Relaxed structures: MgZr3N

In MgZr3N, one Zr atom in 18 (15-fold site) was replaced by Ti, Mo or Ta. All runs used one cell of 30 atoms, in which the atoms and the lattice relaxed.

MgZr3N (Cmcm), relaxed in r2SCAN+D3(BJ)-ATM:
{"group": "Cmcm", "cell": {"a": 3.315, "b": 12.11, "c": 9.199}, "sites": [["Mg", "4c", 0, 0.2562, 0.25], ["N", "4a", 0, 0, 0], ["Zr", "4c", 0, 0.0309, 0.75], ["Zr", "8f", 0, 0.3798, 0.5342]]}

MgZr3N (Cmcm), relaxed in HISS:
{"group": "Cmcm", "cell": {"a": 3.308, "b": 12.141, "c": 9.207}, "sites": [["Mg", "4c", 0, 0.2559, 0.25], ["N", "4a", 0, 0, 0], ["Zr", "4c", 0, 0.0309, 0.75], ["Zr", "8f", 0, 0.3811, 0.5333]]}

MgZr3N (Cmcm), relaxed in HSE06:
{"group": "Cmcm", "cell": {"a": 3.308, "b": 12.173, "c": 9.206}, "sites": [["Mg", "4c", 0, 0.2562, 0.25], ["N", "4a", 0, 0, 0], ["Zr", "4c", 0, 0.0305, 0.75], ["Zr", "8f", 0, 0.3814, 0.5333]]}

Ti substituting for Zr (15-fold site) in MgZr3N (Cmcm), 1 in 18, relaxed in r2SCAN:
{"group": "Amm2", "cell": {"a": 9.138, "b": 9.935, "c": 12.219}, "sites": [["Mg", "2a", 0, 0, 0.5919], ["Mg", "2b", 0.5, 0, 0.0771], ["Mg", "4d", 0, 0.1599, 0.0927], ["Mg", "4e", 0.5, 0.1689, 0.5756], ["N", "4c", 0.2414, 0, 0.3334], ["N", "8f", 0.2495, 0.1676, 0.833], ["Ti", "2a", 0, 0, 0.3067], ["Zr", "2b", 0.5, 0, 0.3638], ["Zr", "4c", 0.2165, 0, 0.9509], ["Zr", "4c", 0.2854, 0, 0.7128], ["Zr", "4d", 0, 0.1664, 0.8012], ["Zr", "4e", 0.5, 0.168, 0.8633], ["Zr", "8f", 0.2112, 0.166, 0.4527], ["Zr", "8f", 0.2818, 0.165, 0.2145]]}

Ti substituting for Zr (15-fold site) in MgZr3N (Cmcm), 1 in 18, relaxed in PBEsol:
{"group": "Amm2", "cell": {"a": 9.046, "b": 9.839, "c": 12.157}, "sites": [["Mg", "2a", 0, 0, 0.5923], ["Mg", "2b", 0.5, 0, 0.0767], ["Mg", "4d", 0, 0.1603, 0.093], ["Mg", "4e", 0.5, 0.1685, 0.5752], ["N", "4c", 0.2417, 0, 0.3333], ["N", "8f", 0.2497, 0.1675, 0.833], ["Ti", "2a", 0, 0, 0.3067], ["Zr", "2b", 0.5, 0, 0.363], ["Zr", "4c", 0.2162, 0, 0.9507], ["Zr", "4c", 0.2854, 0, 0.7134], ["Zr", "4d", 0, 0.1668, 0.8019], ["Zr", "4e", 0.5, 0.168, 0.863], ["Zr", "8f", 0.2112, 0.1661, 0.4522], ["Zr", "8f", 0.2819, 0.1651, 0.2148]]}

Ti substituting for Zr (15-fold site) in MgZr3N (Cmcm), 1 in 18, relaxed in r2SCAN+D3(BJ)-ATM:
{"group": "Amm2", "cell": {"a": 9.108, "b": 9.914, "c": 12.146}, "sites": [["Mg", "2a", 0, 0, 0.5917], ["Mg", "2b", 0.5, 0, 0.0772], ["Mg", "4d", 0, 0.1598, 0.0926], ["Mg", "4e", 0.5, 0.1689, 0.5757], ["N", "4c", 0.2413, 0, 0.3334], ["N", "8f", 0.2495, 0.1676, 0.833], ["Ti", "2a", 0, 0, 0.3063], ["Zr", "2b", 0.5, 0, 0.3643], ["Zr", "4c", 0.2161, 0, 0.9515], ["Zr", "4c", 0.2857, 0, 0.7121], ["Zr", "4d", 0, 0.1665, 0.8007], ["Zr", "4e", 0.5, 0.168, 0.8638], ["Zr", "8f", 0.2108, 0.1661, 0.4534], ["Zr", "8f", 0.2822, 0.165, 0.2138]]}

Ti substituting for Zr (15-fold site) in MgZr3N (Cmcm), 1 in 18, relaxed in HISS:
{"group": "Amm2", "cell": {"a": 9.107, "b": 9.889, "c": 12.189}, "sites": [["Mg", "2a", 0, 0, 0.5916], ["Mg", "2b", 0.5, 0, 0.0773], ["Mg", "4d", 0, 0.1596, 0.0926], ["Mg", "4e", 0.5, 0.1689, 0.5757], ["N", "4c", 0.2409, 0, 0.3332], ["N", "8f", 0.2494, 0.1677, 0.8331], ["Ti", "2a", 0, 0, 0.3065], ["Zr", "2b", 0.5, 0, 0.3645], ["Zr", "4c", 0.2166, 0, 0.95], ["Zr", "4c", 0.2849, 0, 0.7136], ["Zr", "4d", 0, 0.1666, 0.8005], ["Zr", "4e", 0.5, 0.168, 0.8638], ["Zr", "8f", 0.2115, 0.1661, 0.452], ["Zr", "8f", 0.2815, 0.165, 0.2153]]}

Ti substituting for Zr (15-fold site) in MgZr3N (Cmcm), 1 in 18, relaxed in HSE06:
{"group": "Amm2", "cell": {"a": 9.107, "b": 9.889, "c": 12.222}, "sites": [["Mg", "2a", 0, 0, 0.5919], ["Mg", "2b", 0.5, 0, 0.0769], ["Mg", "4d", 0, 0.1599, 0.0928], ["Mg", "4e", 0.5, 0.1688, 0.5755], ["N", "4c", 0.2414, 0, 0.3333], ["N", "8f", 0.2495, 0.1675, 0.833], ["Ti", "2a", 0, 0, 0.3065], ["Zr", "2b", 0.5, 0, 0.3641], ["Zr", "4c", 0.2165, 0, 0.9498], ["Zr", "4c", 0.2849, 0, 0.7139], ["Zr", "4d", 0, 0.167, 0.801], ["Zr", "4e", 0.5, 0.1679, 0.8636], ["Zr", "8f", 0.2116, 0.166, 0.4517], ["Zr", "8f", 0.2815, 0.165, 0.2155]]}

Mo substituting for Zr (15-fold site) in MgZr3N (Cmcm), 1 in 18, relaxed in r2SCAN:
{"group": "Amm2", "cell": {"a": 9.12, "b": 9.917, "c": 12.229}, "sites": [["Mg", "2a", 0, 0, 0.5912], ["Mg", "2b", 0.5, 0, 0.0763], ["Mg", "4d", 0, 0.1568, 0.0963], ["Mg", "4e", 0.5, 0.1699, 0.5753], ["Mo", "2a", 0, 0, 0.3107], ["N", "4c", 0.2446, 0, 0.3338], ["N", "8f", 0.2489, 0.1687, 0.8328], ["Zr", "2b", 0.5, 0, 0.3653], ["Zr", "4c", 0.2162, 0, 0.95], ["Zr", "4c", 0.2844, 0, 0.7121], ["Zr", "4d", 0, 0.1605, 0.7993], ["Zr", "4e", 0.5, 0.169, 0.8625], ["Zr", "8f", 0.2085, 0.1656, 0.4518], ["Zr", "8f", 0.2804, 0.1636, 0.2148]]}

Mo substituting for Zr (15-fold site) in MgZr3N (Cmcm), 1 in 18, relaxed in PBEsol:
{"group": "Amm2", "cell": {"a": 9.03, "b": 9.813, "c": 12.168}, "sites": [["Mg", "2a", 0, 0, 0.5919], ["Mg", "2b", 0.5, 0, 0.0761], ["Mg", "4d", 0, 0.1573, 0.096], ["Mg", "4e", 0.5, 0.1693, 0.575], ["Mo", "2a", 0, 0, 0.3106], ["N", "4c", 0.2434, 0, 0.3337], ["N", "8f", 0.2493, 0.1682, 0.8328], ["Zr", "2b", 0.5, 0, 0.3637], ["Zr", "4c", 0.2164, 0, 0.9499], ["Zr", "4c", 0.2844, 0, 0.7127], ["Zr", "4d", 0, 0.1625, 0.8007], ["Zr", "4e", 0.5, 0.169, 0.862], ["Zr", "8f", 0.2092, 0.1658, 0.4516], ["Zr", "8f", 0.2801, 0.1639, 0.2151]]}

Mo substituting for Zr (15-fold site) in MgZr3N (Cmcm), 1 in 18, relaxed in r2SCAN+D3(BJ)-ATM:
{"group": "Amm2", "cell": {"a": 9.095, "b": 9.893, "c": 12.149}, "sites": [["Mg", "2a", 0, 0, 0.5908], ["Mg", "2b", 0.5, 0, 0.0765], ["Mg", "4d", 0, 0.1569, 0.0962], ["Mg", "4e", 0.5, 0.17, 0.5756], ["Mo", "2a", 0, 0, 0.3102], ["N", "4c", 0.2446, 0, 0.3337], ["N", "8f", 0.249, 0.1685, 0.8328], ["Zr", "2b", 0.5, 0, 0.3656], ["Zr", "4c", 0.216, 0, 0.9509], ["Zr", "4c", 0.2847, 0, 0.7114], ["Zr", "4d", 0, 0.1604, 0.799], ["Zr", "4e", 0.5, 0.1689, 0.8629], ["Zr", "8f", 0.2084, 0.1658, 0.4525], ["Zr", "8f", 0.2806, 0.1637, 0.2141]]}

Mo substituting for Zr (15-fold site) in MgZr3N (Cmcm), 1 in 18, relaxed in HISS:
{"group": "Amm2", "cell": {"a": 9.078, "b": 9.876, "c": 12.208}, "sites": [["Mg", "2a", 0, 0, 0.5905], ["Mg", "2b", 0.5, 0, 0.0761], ["Mg", "4d", 0, 0.1571, 0.0969], ["Mg", "4e", 0.5, 0.1706, 0.5753], ["Mo", "2a", 0, 0, 0.3111], ["N", "4c", 0.246, 0, 0.3339], ["N", "8f", 0.2485, 0.1689, 0.8327], ["Zr", "2b", 0.5, 0, 0.3669], ["Zr", "4c", 0.2158, 0, 0.9492], ["Zr", "4c", 0.2842, 0, 0.7128], ["Zr", "4d", 0, 0.1572, 0.7979], ["Zr", "4e", 0.5, 0.1693, 0.863], ["Zr", "8f", 0.208, 0.1654, 0.4506], ["Zr", "8f", 0.2801, 0.1632, 0.216]]}

Mo substituting for Zr (15-fold site) in MgZr3N (Cmcm), 1 in 18, relaxed in HSE06:
{"group": "Amm2", "cell": {"a": 9.078, "b": 9.876, "c": 12.237}, "sites": [["Mg", "2a", 0, 0, 0.5909], ["Mg", "2b", 0.5, 0, 0.0759], ["Mg", "4d", 0, 0.157, 0.0969], ["Mg", "4e", 0.5, 0.1703, 0.5751], ["Mo", "2a", 0, 0, 0.311], ["N", "4c", 0.2449, 0, 0.334], ["N", "8f", 0.2488, 0.1686, 0.8327], ["Zr", "2b", 0.5, 0, 0.3662], ["Zr", "4c", 0.216, 0, 0.9489], ["Zr", "4c", 0.2841, 0, 0.713], ["Zr", "4d", 0, 0.1582, 0.7985], ["Zr", "4e", 0.5, 0.1693, 0.8628], ["Zr", "8f", 0.2084, 0.1655, 0.4505], ["Zr", "8f", 0.2801, 0.1634, 0.2162]]}

Ta substituting for Zr (15-fold site) in MgZr3N (Cmcm), 1 in 18, relaxed in r2SCAN:
{"group": "Amm2", "cell": {"a": 9.15, "b": 9.929, "c": 12.214}, "sites": [["Mg", "2a", 0, 0, 0.5905], ["Mg", "2b", 0.5, 0, 0.0767], ["Mg", "4d", 0, 0.16, 0.0935], ["Mg", "4e", 0.5, 0.1686, 0.576], ["N", "4c", 0.2431, 0, 0.3338], ["N", "8f", 0.2496, 0.1673, 0.8329], ["Ta", "2a", 0, 0, 0.3063], ["Zr", "2b", 0.5, 0, 0.3639], ["Zr", "4c", 0.2159, 0, 0.9509], ["Zr", "4c", 0.2842, 0, 0.7124], ["Zr", "4d", 0, 0.1675, 0.8009], ["Zr", "4e", 0.5, 0.1678, 0.8629], ["Zr", "8f", 0.2122, 0.1663, 0.4529], ["Zr", "8f", 0.2813, 0.1649, 0.2146]]}

Ta substituting for Zr (15-fold site) in MgZr3N (Cmcm), 1 in 18, relaxed in PBEsol:
{"group": "Amm2", "cell": {"a": 9.067, "b": 9.827, "c": 12.148}, "sites": [["Mg", "2a", 0, 0, 0.591], ["Mg", "2b", 0.5, 0, 0.0763], ["Mg", "4d", 0, 0.1607, 0.0934], ["Mg", "4e", 0.5, 0.1681, 0.5758], ["N", "4c", 0.2436, 0, 0.3336], ["N", "8f", 0.2498, 0.1672, 0.833], ["Ta", "2a", 0, 0, 0.307], ["Zr", "2b", 0.5, 0, 0.3626], ["Zr", "4c", 0.2161, 0, 0.9509], ["Zr", "4c", 0.2838, 0, 0.7131], ["Zr", "4d", 0, 0.168, 0.8022], ["Zr", "4e", 0.5, 0.1677, 0.8623], ["Zr", "8f", 0.2128, 0.1663, 0.4525], ["Zr", "8f", 0.2811, 0.1651, 0.2147]]}

Ta substituting for Zr (15-fold site) in MgZr3N (Cmcm), 1 in 18, relaxed in r2SCAN+D3(BJ)-ATM:
{"group": "Amm2", "cell": {"a": 9.12, "b": 9.906, "c": 12.139}, "sites": [["Mg", "2a", 0, 0, 0.5904], ["Mg", "2b", 0.5, 0, 0.0768], ["Mg", "4d", 0, 0.1602, 0.0933], ["Mg", "4e", 0.5, 0.1685, 0.5761], ["N", "4c", 0.2432, 0, 0.3338], ["N", "8f", 0.2496, 0.1673, 0.8329], ["Ta", "2a", 0, 0, 0.3057], ["Zr", "2b", 0.5, 0, 0.3643], ["Zr", "4c", 0.2154, 0, 0.9516], ["Zr", "4c", 0.2846, 0, 0.7119], ["Zr", "4d", 0, 0.1676, 0.8005], ["Zr", "4e", 0.5, 0.1677, 0.8634], ["Zr", "8f", 0.2119, 0.1664, 0.4535], ["Zr", "8f", 0.2818, 0.165, 0.2139]]}

Ta substituting for Zr (15-fold site) in MgZr3N (Cmcm), 1 in 18, relaxed in HISS:
{"group": "Amm2", "cell": {"a": 9.118, "b": 9.882, "c": 12.18}, "sites": [["Mg", "2a", 0, 0, 0.5902], ["Mg", "2b", 0.5, 0, 0.0768], ["Mg", "4d", 0, 0.1605, 0.0934], ["Mg", "4e", 0.5, 0.1687, 0.5763], ["N", "4c", 0.2437, 0, 0.334], ["N", "8f", 0.2494, 0.1674, 0.833], ["Ta", "2a", 0, 0, 0.3052], ["Zr", "2b", 0.5, 0, 0.3648], ["Zr", "4c", 0.2157, 0, 0.9503], ["Zr", "4c", 0.2837, 0, 0.7131], ["Zr", "4d", 0, 0.1673, 0.8001], ["Zr", "4e", 0.5, 0.168, 0.8633], ["Zr", "8f", 0.2125, 0.1661, 0.4522], ["Zr", "8f", 0.2811, 0.1648, 0.2154]]}

Ta substituting for Zr (15-fold site) in MgZr3N (Cmcm), 1 in 18, relaxed in HSE06:
{"group": "Amm2", "cell": {"a": 9.118, "b": 9.883, "c": 12.215}, "sites": [["Mg", "2a", 0, 0, 0.5905], ["Mg", "2b", 0.5, 0, 0.0764], ["Mg", "4d", 0, 0.1607, 0.0936], ["Mg", "4e", 0.5, 0.1685, 0.5759], ["N", "4c", 0.2438, 0, 0.3339], ["N", "8f", 0.2496, 0.1673, 0.8329], ["Ta", "2a", 0, 0, 0.3057], ["Zr", "2b", 0.5, 0, 0.3644], ["Zr", "4c", 0.2158, 0, 0.95], ["Zr", "4c", 0.2838, 0, 0.7135], ["Zr", "4d", 0, 0.1672, 0.8006], ["Zr", "4e", 0.5, 0.1679, 0.8631], ["Zr", "8f", 0.2126, 0.1662, 0.4518], ["Zr", "8f", 0.2811, 0.1649, 0.2157]]}
